Relaxed structures: Cs2Al2P2O9

In Cs2Al2P2O9, one Al atom in 4 was replaced by Si, Zn or Ga. All runs used one cell of 30 atoms, in which the atoms and the lattice relaxed.

Cs2Al2P2O9 (P-1), relaxed in r2SCAN+D3(BJ)-ATM:
{"group": "P-1", "cell": {"a": 4.903, "b": 7.121, "c": 8.009, "alpha": 96.41, "beta": 106.95, "gamma": 108.65}, "sites": [["Al", "2i", 0.1553, 0.2366, 0.9693], ["Cs", "2i", 0.2274, 0.7984, 0.6516], ["O", "1a", 0, 0, 0], ["O", "2i", 0.0838, 0.6933, 0.2016], ["O", "2i", 0.2833, 0.4142, 0.1745], ["O", "2i", 0.3992, 0.2616, 0.5857], ["O", "2i", 0.486, 0.26, 0.914], ["P", "2i", 0.3824, 0.6491, 0.2268]]}

Cs2Al2P2O9 (P-1), relaxed in HISS:
{"group": "P-1", "cell": {"a": 4.947, "b": 7.153, "c": 8.156, "alpha": 96.82, "beta": 106.94, "gamma": 108.78}, "sites": [["Al", "2i", 0.1496, 0.2353, 0.97], ["Cs", "2i", 0.2231, 0.7992, 0.6451], ["O", "1a", 0, 0, 0], ["O", "2i", 0.097, 0.6981, 0.1932], ["O", "2i", 0.2852, 0.4173, 0.1704], ["O", "2i", 0.4048, 0.2629, 0.5904], ["O", "2i", 0.4674, 0.2593, 0.9072], ["P", "2i", 0.3879, 0.6504, 0.2237]]}

Cs2Al2P2O9 (P-1), relaxed in HSE06:
{"group": "P-1", "cell": {"a": 4.967, "b": 7.18, "c": 8.226, "alpha": 96.74, "beta": 106.9, "gamma": 108.83}, "sites": [["Al", "2i", 0.148, 0.2355, 0.9696], ["Cs", "2i", 0.225, 0.7982, 0.6444], ["O", "1a", 0, 0, 0], ["O", "2i", 0.099, 0.6996, 0.194], ["O", "2i", 0.2824, 0.4161, 0.1695], ["O", "2i", 0.4031, 0.2646, 0.5922], ["O", "2i", 0.4674, 0.2598, 0.9084], ["P", "2i", 0.3886, 0.6499, 0.2226]]}

Si substituting for Al in Cs2Al2P2O9 (P-1), 1 in 4, relaxed in r2SCAN:
30
Lattice="-2.6483 -6.7476 -0.0577 2.5626 -1.7508 7.8343 -9.8765 0.0145 -0.0022" pbc="T T T"
O -12.493 -6.736 0.007
Al -10.135 -1.643 0.21
Al -5.204 -1.587 0.236
O -1.943 -1.941 0.632
O -6.885 -1.893 0.686
O -7.513 -4.318 1.159
O -2.648 -4.259 1.309
O -9.183 -2.484 1.444
O -4.235 -2.323 1.495
P -7.686 -2.799 1.657
P -2.745 -2.752 1.692
Cs -5.011 -6.021 2.739
Cs -10.053 -5.967 2.811
O -7.284 -2.693 3.084
O -2.315 -2.492 3.098
O -7.512 -5.997 4.679
O -2.725 -5.927 4.685
Cs -4.901 -2.486 4.925
Cs 0.074 -2.489 4.954
P -7.207 -5.707 6.105
P -2.314 -5.678 6.092
O -5.678 -6.116 6.385
O -0.861 -6.125 6.357
O -7.292 -4.207 6.479
O -2.452 -4.196 6.529
O -3.189 -6.562 7.108
O -8.024 -6.531 7.123
Si -4.757 -6.835 7.538
Al 0.171 -6.847 7.6
O -5.021 -8.389 7.74

Zn substituting for Al in Cs2Al2P2O9 (P-1), 1 in 4, spin-polarized, relaxed in r2SCAN:
30
Lattice="-2.6377 -6.8251 -0.0301 2.5814 -1.8153 7.4804 -9.9082 0.0431 -0.0088" pbc="T T T"
O -12.462 -6.737 0.007
Al -5.264 -1.795 0.189
Al -10.192 -1.556 0.249
O -6.949 -2.016 0.641
O -1.977 -1.833 0.709
O -2.544 -4.233 1.24
O -7.634 -4.313 1.433
O -9.251 -2.382 1.485
O -4.269 -2.444 1.475
P -7.77 -2.801 1.702
P -2.757 -2.761 1.688
Cs -5.038 -5.988 2.538
Cs -10.053 -6.074 2.555
O -7.342 -2.473 3.104
O -2.386 -2.538 3.113
O -7.651 -5.931 4.332
O -2.635 -6.23 4.38
Cs -0.032 -2.577 4.914
Cs -4.89 -2.508 4.902
P -7.202 -5.697 5.746
O -5.688 -5.999 5.823
P -2.192 -5.935 5.78
O -0.65 -6.187 5.913
O -2.412 -4.43 6.14
O -7.424 -4.226 6.191
O -7.935 -6.627 6.756
O -2.866 -6.798 6.86
Zn -4.786 -6.965 7.193
Al 0.274 -6.938 7.208
O -2.442 -1.947 7.352

Zn substituting for Al in Cs2Al2P2O9 (P-1), 1 in 4, spin-polarized, relaxed in PBEsol:
30
Lattice="-2.6223 -6.8376 -0.0134 2.5864 -1.8444 7.4112 -9.8998 0.0623 -0.0137" pbc="T T T"
O -12.445 -6.736 0.013
Al -5.256 -1.778 0.182
Al -10.187 -1.551 0.232
O -6.957 -1.986 0.62
O -1.993 -1.84 0.686
O -2.526 -4.253 1.279
O -7.601 -4.292 1.461
O -4.284 -2.475 1.473
O -9.259 -2.377 1.487
P -7.762 -2.772 1.705
P -2.761 -2.764 1.692
Cs -9.995 -6.087 2.526
Cs -5.015 -6.028 2.521
O -2.392 -2.5 3.12
O -7.339 -2.406 3.109
O -2.608 -6.295 4.317
O -7.614 -6.005 4.266
Cs -0.048 -2.567 4.87
Cs -4.883 -2.493 4.867
P -2.168 -5.97 5.722
P -7.169 -5.734 5.684
O -5.646 -6.017 5.772
O -0.619 -6.212 5.858
O -2.405 -4.456 6.057
O -7.409 -4.246 6.095
O -7.9 -6.656 6.716
O -2.835 -6.839 6.816
Zn -4.754 -6.995 7.151
Al 0.292 -6.978 7.164
O -2.449 -1.957 7.293

Zn substituting for Al in Cs2Al2P2O9 (P-1), 1 in 4, spin-polarized, relaxed in r2SCAN+D3(BJ)-ATM:
30
Lattice="-2.6279 -6.7999 -0.0381 2.5697 -1.7988 7.4179 -9.8555 0.0368 -0.0128" pbc="T T T"
O -12.396 -6.72 -0.003
Al -5.252 -1.792 0.182
Al -10.152 -1.559 0.238
O -6.941 -1.997 0.627
O -1.994 -1.821 0.687
O -2.525 -4.222 1.244
O -7.58 -4.304 1.429
O -4.273 -2.457 1.471
O -9.233 -2.404 1.478
P -7.744 -2.794 1.693
P -2.756 -2.75 1.679
Cs -9.99 -6.052 2.509
Cs -5.006 -5.965 2.501
O -7.317 -2.456 3.092
O -2.381 -2.507 3.099
O -2.61 -6.214 4.317
O -7.603 -5.923 4.27
Cs -0.037 -2.567 4.879
Cs -4.874 -2.498 4.866
P -2.17 -5.905 5.714
P -7.152 -5.673 5.68
O -0.624 -6.132 5.849
O -5.634 -5.954 5.755
O -2.415 -4.403 6.068
O -7.389 -4.203 6.115
O -7.87 -6.603 6.7
O -2.828 -6.773 6.801
Zn -4.749 -6.93 7.125
Al 0.283 -6.9 7.145
O -2.424 -1.931 7.289

Zn substituting for Al in Cs2Al2P2O9 (P-1), 1 in 4, spin-polarized, relaxed in HISS:
30
Lattice="-2.6471 -6.7708 -0.0353 2.5809 -1.7923 7.6469 -9.9825 0.0576 0.0209" pbc="T T T"
O -12.513 -6.686 0.041
Al -5.31 -1.888 0.206
Al -10.233 -1.548 0.274
O -6.954 -1.958 0.705
O -1.925 -1.819 0.771
O -2.523 -4.196 1.249
O -4.225 -2.401 1.438
O -7.633 -4.229 1.475
O -9.262 -2.342 1.498
P -2.734 -2.741 1.703
P -7.796 -2.743 1.767
Cs -10.156 -5.984 2.723
Cs -5.103 -5.973 2.798
O -2.425 -2.528 3.135
O -7.395 -2.35 3.143
O -2.606 -6.183 4.528
O -7.849 -5.826 4.505
Cs 0.071 -2.586 4.852
Cs -5.036 -2.404 4.946
O -5.829 -5.966 5.936
P -2.216 -5.924 5.936
P -7.321 -5.636 5.88
O -0.706 -6.173 6.14
O -2.45 -4.427 6.32
O -7.509 -4.18 6.381
O -8.033 -6.558 6.908
O -2.954 -6.786 6.961
Zn -4.826 -6.714 7.349
Al 0.288 -6.89 7.39
O -2.555 -1.914 7.541

Zn substituting for Al in Cs2Al2P2O9 (P-1), 1 in 4, spin-polarized, relaxed in HSE06:
30
Lattice="-2.6482 -6.7939 -0.0396 2.5981 -1.8001 7.7077 -10.0281 0.0737 0.0177" pbc="T T T"
O -12.556 -6.692 0.043
Al -5.319 -1.886 0.204
Al -10.264 -1.541 0.275
O -6.977 -1.96 0.687
O -1.922 -1.83 0.761
O -2.547 -4.217 1.255
O -7.668 -4.238 1.48
O -4.235 -2.39 1.453
O -9.292 -2.328 1.512
P -2.737 -2.749 1.706
P -7.817 -2.74 1.769
Cs -10.204 -5.989 2.742
Cs -5.118 -5.983 2.805
O -2.417 -2.54 3.145
O -7.403 -2.346 3.149
O -7.896 -5.813 4.549
O -2.627 -6.203 4.578
Cs 0.087 -2.603 4.887
Cs -5.038 -2.407 4.982
P -7.35 -5.638 5.927
O -5.854 -5.996 5.963
P -2.224 -5.945 5.992
O -0.705 -6.209 6.181
O -2.438 -4.432 6.37
O -7.508 -4.17 6.432
O -2.962 -6.802 7.035
O -8.066 -6.557 6.968
Al 0.292 -6.913 7.446
Zn -4.854 -6.734 7.399
O -2.568 -1.916 7.602

Ga substituting for Al in Cs2Al2P2O9 (P-1), 1 in 4, relaxed in r2SCAN:
30
Lattice="-2.6391 -6.7813 -0.0484 2.5721 -1.7772 7.5329 -9.8526 0.0187 -0.021" pbc="T T T"
O -12.391 -6.734 0.014
Al -5.25 -1.712 0.158
Al -10.119 -1.6 0.228
O -6.929 -2.016 0.596
O -1.97 -1.841 0.664
O -2.558 -4.216 1.272
O -7.568 -4.333 1.352
O -4.266 -2.401 1.438
O -9.209 -2.445 1.476
P -7.711 -2.815 1.679
P -2.763 -2.727 1.671
Cs -9.981 -6.087 2.562
Cs -5.019 -5.981 2.613
O -7.272 -2.501 3.07
O -2.388 -2.463 3.091
O -2.628 -6.161 4.42
O -7.621 -5.931 4.376
Cs 0.013 -2.568 4.874
Cs -4.886 -2.454 4.9
P -2.2 -5.846 5.814
P -7.161 -5.678 5.771
O -5.637 -5.997 5.895
O -0.687 -6.154 6.009
O -2.403 -4.347 6.171
O -7.339 -4.194 6.203
O -7.887 -6.571 6.823
O -2.936 -6.704 6.894
Ga -4.748 -6.9 7.227
Al 0.276 -6.874 7.293
O -2.481 -1.836 7.391

Ga substituting for Al in Cs2Al2P2O9 (P-1), 1 in 4, relaxed in PBEsol:
30
Lattice="-2.6353 -6.7778 -0.0338 2.5748 -1.7947 7.4954 -9.8469 0.022 -0.0257" pbc="T T T"
O -12.353 -6.723 0.056
Al -5.26 -1.715 0.136
Al -10.108 -1.596 0.225
O -6.944 -2.014 0.585
O -1.978 -1.815 0.656
O -2.546 -4.201 1.313
O -7.543 -4.35 1.378
O -4.28 -2.388 1.433
O -9.223 -2.476 1.476
P -7.711 -2.82 1.684
P -2.768 -2.697 1.68
Cs -9.955 -6.115 2.558
Cs -4.987 -5.984 2.639
O -7.278 -2.481 3.079
O -2.406 -2.402 3.106
O -7.602 -5.971 4.339
O -2.599 -6.233 4.38
Cs -0.011 -2.587 4.835
Cs -4.895 -2.432 4.874
P -7.145 -5.685 5.738
P -2.187 -5.887 5.781
O -5.607 -5.981 5.863
O -0.663 -6.166 5.989
O -2.415 -4.375 6.106
O -7.34 -4.186 6.142
O -7.858 -6.575 6.813
O -2.916 -6.745 6.876
Ga -4.741 -6.915 7.196
Al 0.293 -6.878 7.29
O -2.51 -1.854 7.299

Ga substituting for Al in Cs2Al2P2O9 (P-1), 1 in 4, relaxed in r2SCAN+D3(BJ)-ATM:
30
Lattice="-2.6337 -6.761 -0.0555 2.5598 -1.7609 7.476 -9.8044 0.0077 -0.0238" pbc="T T T"
O -12.332 -6.723 0.014
Al -5.237 -1.714 0.153
Al -10.079 -1.604 0.228
O -6.919 -2.014 0.58
O -1.983 -1.826 0.65
O -7.533 -4.332 1.343
O -2.547 -4.202 1.266
O -4.267 -2.402 1.442
O -9.187 -2.459 1.48
P -7.684 -2.817 1.671
P -2.76 -2.716 1.665
Cs -9.94 -6.075 2.526
Cs -4.998 -5.956 2.578
O -7.236 -2.497 3.056
O -2.377 -2.448 3.081
O -7.591 -5.905 4.32
O -2.621 -6.147 4.364
Cs 0.016 -2.569 4.84
Cs -4.863 -2.451 4.866
P -7.122 -5.653 5.711
O -5.595 -5.962 5.825
P -2.187 -5.828 5.754
O -0.671 -6.124 5.94
O -2.396 -4.331 6.111
O -7.305 -4.173 6.146
O -2.909 -6.687 6.84
O -7.833 -6.552 6.767
Ga -4.724 -6.875 7.16
Al 0.281 -6.841 7.232
O -2.476 -1.825 7.326

Ga substituting for Al in Cs2Al2P2O9 (P-1), 1 in 4, relaxed in HISS:
30
Lattice="-2.6445 -6.7909 -0.0157 2.5792 -1.8171 7.5764 -9.8918 0.0261 -0.0155" pbc="T T T"
O -12.46 -6.743 0.02
Al -5.244 -1.699 0.175
Al -10.15 -1.597 0.224
O -6.9 -2.012 0.65
O -1.932 -1.867 0.712
O -2.565 -4.218 1.277
O -7.59 -4.301 1.366
O -9.194 -2.404 1.449
O -4.233 -2.387 1.424
P -7.723 -2.795 1.693
P -2.756 -2.742 1.682
Cs -10.004 -6.105 2.645
Cs -5.027 -6.032 2.691
O -7.323 -2.488 3.086
O -2.406 -2.495 3.101
O -7.628 -5.992 4.445
O -2.627 -6.174 4.486
Cs -0.001 -2.552 4.886
Cs -4.921 -2.464 4.905
P -7.207 -5.738 5.842
P -2.223 -5.877 5.881
O -5.707 -6.075 6.008
O -0.735 -6.216 6.099
O -2.408 -4.39 6.244
O -7.383 -4.264 6.265
O -2.994 -6.722 6.923
O -7.97 -6.616 6.858
Ga -4.775 -6.946 7.315
Al 0.253 -6.934 7.355
O -2.47 -1.868 7.467

Ga substituting for Al in Cs2Al2P2O9 (P-1), 1 in 4, relaxed in HSE06:
30
Lattice="-2.653 -6.8142 -0.0177 2.5899 -1.8225 7.6454 -9.9373 0.0316 -0.0128" pbc="T T T"
O -12.511 -6.76 0.025
Al -5.259 -1.706 0.179
Al -10.188 -1.599 0.23
O -6.926 -2.021 0.646
O -1.934 -1.873 0.712
O -2.583 -4.238 1.281
O -7.627 -4.322 1.381
O -4.247 -2.385 1.44
O -9.229 -2.404 1.464
P -7.749 -2.803 1.702
P -2.761 -2.751 1.69
Cs -10.057 -6.116 2.674
Cs -5.054 -6.045 2.713
O -7.343 -2.495 3.102
O -2.404 -2.512 3.117
O -2.652 -6.189 4.541
O -7.678 -5.997 4.498
Cs 0.006 -2.56 4.929
Cs -4.935 -2.473 4.954
P -2.238 -5.896 5.943
P -7.248 -5.748 5.902
O -0.74 -6.246 6.15
O -5.737 -6.093 6.056
O -2.408 -4.397 6.306
O -7.413 -4.264 6.327
O -8.01 -6.631 6.929
O -3.007 -6.743 6.998
Ga -4.804 -6.963 7.379
Al 0.25 -6.956 7.418
O -2.487 -1.873 7.531
